Relaxed structures: Cs2AgYF6

One point defect at a time was put into Cs2AgYF6: Y-on-Ag antisite; Y vacancy. The perfect cell has 40 atoms. Its lattice was held, and the atoms relaxed.

A neutral Y-on-Ag antisite in Cs2AgYF6 (Fm-3m), 40-atom cell, spin-polarized, relaxed in LDA (Quantum ESPRESSO):
{"group": "Pm-3m", "cell": {"a": 8.972}, "sites": [["Ag", "3d", 0, 0, 0.5], ["Cs", "8g", 0.2389, 0.2389, 0.2389], ["F", "6e", 0, 0, 0.2352], ["F", "6f", 0.2536, 0.5, 0.5], ["F", "12h", 0, 0.2666, 0.5], ["Y", "1a", 0, 0, 0], ["Y", "1b", 0.5, 0.5, 0.5], ["Y", "3c", 0, 0.5, 0.5]]}

A neutral Y vacancy in Cs2AgYF6 (Fm-3m), 40-atom cell, spin-polarized, relaxed in LDA (Quantum ESPRESSO):
{"group": "Pm-3m", "cell": {"a": 8.972}, "sites": [["Ag", "1b", 0.5, 0.5, 0.5], ["Ag", "3d", 0, 0, 0.5], ["Cs", "8g", 0.2339, 0.2339, 0.2339], ["F", "6e", 0, 0, 0.2757], ["F", "6f", 0.2379, 0.5, 0.5], ["F", "12h", 0, 0.2604, 0.5], ["Y", "3c", 0, 0.5, 0.5]]}
